Relaxed structures: Zn5S2Se2Te

Films of Zn5S2Se2Te with (010) faces were cut to different thicknesses. Each has the bulk's composition, and bare surfaces. Indices refer to the conventional cell of the ordered crystal (Imm2). The in-plane lattice was held at the bulk's, and all atoms relaxed.

Zn5S2Se2Te (Imm2), relaxed in PBEsol:
{"group": "Imm2", "cell": {"a": 3.977, "b": 3.978, "c": 27.898}, "sites": [["S", "2b", 0, 0.5, 0.1417], ["S", "2b", 0, 0.5, 0.5516], ["Se", "2b", 0, 0.5, 0.3549], ["Se", "2b", 0, 0.5, 0.956], ["Te", "2b", 0, 0.5, 0.7457], ["Zn", "2a", 0, 0, 0.0066], ["Zn", "2a", 0, 0, 0.187], ["Zn", "2a", 0, 0, 0.4056], ["Zn", "2a", 0, 0, 0.5966], ["Zn", "2a", 0, 0, 0.8042]]}

The (010) surface of Zn5S2Se2Te (Imm2), 4.0 Å film, relaxed in PBEsol:
20
Lattice="3.9772 0 0 0 27.8978 0 0 0 14.989" pbc="T T F"
Te 0 20.99 5.746
Se 0 25.986 6.088
Se 0 9.5 6.217
S 0 4.181 6.736
Zn 1.989 19.817 6.8
S 0 14.992 7.064
Zn 1.989 25.125 7.103
Zn 1.989 3.153 7.19
Zn 1.989 8.64 7.249
Zn 0 0.13 7.282
Zn 1.989 14.079 7.707
Zn 0 22.589 7.74
Zn 0 17.102 7.799
S 1.989 1.043 7.925
Zn 0 11.176 7.886
Zn 0 5.868 8.189
S 1.989 18.13 8.253
Se 1.989 23.449 8.772
Se 1.989 12.037 8.901
Te 1.989 7.041 9.243

The (010) surface of Zn5S2Se2Te (Imm2), 6.0 Å film, relaxed in PBEsol (doubtful: the cells may differ in a second way, such as a distortion that only some of them made, so their differences needn't come from the stated change):
30
Lattice="3.9772 0 0 0 27.8978 0 0 0 16.978" pbc="T T F"
Te 0 20.861 6.166
Se 0 9.924 6.335
Se 0 26.564 6.337
S 0 3.864 6.481
S 0 15.399 6.467
Zn 1.989 8.737 6.87
Zn 1.989 14.377 6.918
Zn 1.989 19.522 6.945
Zn 1.989 25.406 6.923
Zn 1.989 2.851 6.954
S 1.989 1.145 8.489
Zn 0 5.037 8.489
Te 1.989 6.727 8.489
Zn 0 11.089 8.489
Se 1.989 12.546 8.489
Zn 0 16.55 8.489
S 1.989 17.852 8.489
Zn 0 22.111 8.489
Se 1.989 23.584 8.489
Zn 0 27.742 8.489
Zn 1.989 2.851 10.024
Zn 1.989 19.522 10.033
Zn 1.989 8.737 10.108
Zn 1.989 14.377 10.061
Zn 1.989 25.406 10.055
S 0 3.864 10.498
S 0 15.399 10.511
Se 0 9.924 10.643
Se 0 26.564 10.641
Te 0 20.861 10.812

The (010) surface of Zn5S2Se2Te (Imm2), 8.0 Å film, relaxed in PBEsol:
40
Lattice="3.9772 0 0 0 27.8978 0 0 0 18.967" pbc="T T F"
Se 0 10.078 6.05
S 0 3.744 6.193
Te 0 20.767 6.423
Se 0 26.419 6.369
Zn 1.989 8.904 6.62
S 0 15.581 6.642
Zn 1.989 2.822 6.836
Zn 1.989 14.555 7.095
Zn 1.989 25.365 7.146
Zn 1.989 19.544 7.402
Zn 0 5.167 7.986
Te 1.989 6.825 8.123
Zn 0 11.194 8.196
Zn 0 27.814 8.342
S 1.989 1.198 8.433
Se 1.989 12.602 8.479
Zn 0 22.198 8.588
Zn 0 16.625 8.688
Se 1.989 23.636 8.79
S 1.989 17.89 8.941
S 0 3.941 10.026
Se 0 9.687 10.177
Zn 1.989 2.676 10.279
Zn 1.989 8.249 10.379
S 0 15.147 10.534
Se 0 26.551 10.488
Zn 1.989 13.865 10.625
Te 0 20.774 10.844
Zn 1.989 25.143 10.771
Zn 1.989 19.116 10.981
Zn 0 5.595 11.565
Zn 0 11.416 11.821
Zn 0 0.606 11.872
Zn 0 16.77 12.131
S 1.989 1.632 12.325
Zn 0 22.853 12.347
Te 1.989 6.818 12.544
Se 1.989 12.47 12.598
S 1.989 17.693 12.774
Se 1.989 24.027 12.917
